Relaxed structures: Sc3Zr

In Sc3Zr, every Sc atom was replaced by Y, Lu or Hf. Each began in the structure of Sc3Zr, and the atoms and the lattice relaxed within its symmetry.

Sc3Zr (Pm-3m), relaxed in r2SCAN (our DFT code):
{"group": "Pm-3m", "cell": {"a": 4.59}, "sites": [["Sc", "3c", 0, 0.5, 0.5], ["Zr", "1a", 0, 0, 0]]}

Sc3Zr (Pm-3m), relaxed in PBEsol (our DFT code):
{"group": "Pm-3m", "cell": {"a": 4.505}, "sites": [["Sc", "3c", 0, 0.5, 0.5], ["Zr", "1a", 0, 0, 0]]}

Sc3Zr (Pm-3m), relaxed in SOGGA (VASP):
{"group": "Pm-3m", "cell": {"a": 4.506}, "sites": [["Sc", "3c", 0, 0.5, 0.5], ["Zr", "1a", 0, 0, 0]]}

Sc3Zr (Pm-3m), relaxed in LDA (VASP):
{"group": "Pm-3m", "cell": {"a": 4.438}, "sites": [["Sc", "3c", 0, 0.5, 0.5], ["Zr", "1a", 0, 0, 0]]}

Sc3Zr (Pm-3m), relaxed in HSE06 (our DFT code):
{"group": "Pm-3m", "cell": {"a": 4.609}, "sites": [["Sc", "3c", 0, 0.5, 0.5], ["Zr", "1a", 0, 0, 0]]}

Sc3Zr (Pm-3m), relaxed in rev-vdW-DF2 (CP2K):
{"group": "Pm-3m", "cell": {"a": 4.534}, "sites": [["Sc", "3c", 0, 0.5, 0.5], ["Zr", "1a", 0, 0, 0]]}

Y3Zr (Pm-3m), relaxed in r2SCAN (our DFT code):
{"group": "Pm-3m", "cell": {"a": 4.923}, "sites": [["Y", "3c", 0, 0.5, 0.5], ["Zr", "1a", 0, 0, 0]]}

Y3Zr (Pm-3m), relaxed in PBEsol (our DFT code):
{"group": "Pm-3m", "cell": {"a": 4.82}, "sites": [["Y", "3c", 0, 0.5, 0.5], ["Zr", "1a", 0, 0, 0]]}

Y3Zr (Pm-3m), relaxed in SOGGA (VASP):
{"group": "Pm-3m", "cell": {"a": 4.81}, "sites": [["Y", "3c", 0, 0.5, 0.5], ["Zr", "1a", 0, 0, 0]]}

Y3Zr (Pm-3m), relaxed in LDA (VASP):
{"group": "Pm-3m", "cell": {"a": 4.751}, "sites": [["Y", "3c", 0, 0.5, 0.5], ["Zr", "1a", 0, 0, 0]]}

Y3Zr (Pm-3m), relaxed in HSE06 (our DFT code):
{"group": "Pm-3m", "cell": {"a": 4.932}, "sites": [["Y", "3c", 0, 0.5, 0.5], ["Zr", "1a", 0, 0, 0]]}

Y3Zr (Pm-3m), relaxed in rev-vdW-DF2 (CP2K):
{"group": "Pm-3m", "cell": {"a": 4.864}, "sites": [["Y", "3c", 0, 0.5, 0.5], ["Zr", "1a", 0, 0, 0]]}

Lu3Zr (Pm-3m), relaxed in PBEsol (our DFT code):
{"group": "Pm-3m", "cell": {"a": 4.674}, "sites": [["Lu", "3c", 0, 0.5, 0.5], ["Zr", "1a", 0, 0, 0]]}

Lu3Zr (Pm-3m), relaxed in SOGGA (VASP):
{"group": "Pm-3m", "cell": {"a": 4.674}, "sites": [["Lu", "3c", 0, 0.5, 0.5], ["Zr", "1a", 0, 0, 0]]}

Lu3Zr (Pm-3m), relaxed in LDA (VASP):
{"group": "Pm-3m", "cell": {"a": 4.602}, "sites": [["Lu", "3c", 0, 0.5, 0.5], ["Zr", "1a", 0, 0, 0]]}

Lu3Zr (Pm-3m), relaxed in HSE06 (our DFT code):
{"group": "Pm-3m", "cell": {"a": 4.827}, "sites": [["Lu", "3c", 0, 0.5, 0.5], ["Zr", "1a", 0, 0, 0]]}

Lu3Zr (Pm-3m), relaxed in rev-vdW-DF2 (CP2K):
{"group": "Pm-3m", "cell": {"a": 4.701}, "sites": [["Lu", "3c", 0, 0.5, 0.5], ["Zr", "1a", 0, 0, 0]]}

Hf3Zr (Pm-3m), relaxed in r2SCAN (our DFT code):
{"group": "Pm-3m", "cell": {"a": 4.495}, "sites": [["Hf", "3c", 0, 0.5, 0.5], ["Zr", "1a", 0, 0, 0]]}

Hf3Zr (Pm-3m), relaxed in PBEsol (our DFT code):
{"group": "Pm-3m", "cell": {"a": 4.431}, "sites": [["Hf", "3c", 0, 0.5, 0.5], ["Zr", "1a", 0, 0, 0]]}

Hf3Zr (Pm-3m), relaxed in SOGGA (VASP):
{"group": "Pm-3m", "cell": {"a": 4.423}, "sites": [["Hf", "3c", 0, 0.5, 0.5], ["Zr", "1a", 0, 0, 0]]}

Hf3Zr (Pm-3m), relaxed in LDA (VASP):
{"group": "Pm-3m", "cell": {"a": 4.375}, "sites": [["Hf", "3c", 0, 0.5, 0.5], ["Zr", "1a", 0, 0, 0]]}

Hf3Zr (Pm-3m), relaxed in HSE06 (our DFT code):
{"group": "Pm-3m", "cell": {"a": 4.52}, "sites": [["Hf", "3c", 0, 0.5, 0.5], ["Zr", "1a", 0, 0, 0]]}

Hf3Zr (Pm-3m), relaxed in rev-vdW-DF2 (CP2K):
{"group": "Pm-3m", "cell": {"a": 4.48}, "sites": [["Hf", "3c", 0, 0.5, 0.5], ["Zr", "1a", 0, 0, 0]]}

Lu3Zr (Pm-3m), held on the lattice of Sc3Zr, relaxed in r2SCAN (our DFT code):
{"group": "Pm-3m", "cell": {"a": 4.59}, "sites": [["Lu", "3c", 0, 0.5, 0.5], ["Zr", "1a", 0, 0, 0]]}

Lu3Zr (Pm-3m), held on the lattice of Sc3Zr, relaxed in PBEsol (our DFT code):
{"group": "Pm-3m", "cell": {"a": 4.505}, "sites": [["Lu", "3c", 0, 0.5, 0.5], ["Zr", "1a", 0, 0, 0]]}

Lu3Zr (Pm-3m), held on the lattice of Sc3Zr, relaxed in SOGGA (VASP):
{"group": "Pm-3m", "cell": {"a": 4.506}, "sites": [["Lu", "3c", 0, 0.5, 0.5], ["Zr", "1a", 0, 0, 0]]}

Lu3Zr (Pm-3m), held on the lattice of Sc3Zr, relaxed in LDA (VASP):
{"group": "Pm-3m", "cell": {"a": 4.438}, "sites": [["Lu", "3c", 0, 0.5, 0.5], ["Zr", "1a", 0, 0, 0]]}

Lu3Zr (Pm-3m), held on the lattice of Sc3Zr, relaxed in HSE06 (our DFT code):
{"group": "Pm-3m", "cell": {"a": 4.609}, "sites": [["Lu", "3c", 0, 0.5, 0.5], ["Zr", "1a", 0, 0, 0]]}

Lu3Zr (Pm-3m), held on the lattice of Sc3Zr, relaxed in rev-vdW-DF2 (CP2K):
{"group": "Pm-3m", "cell": {"a": 4.534}, "sites": [["Lu", "3c", 0, 0.5, 0.5], ["Zr", "1a", 0, 0, 0]]}
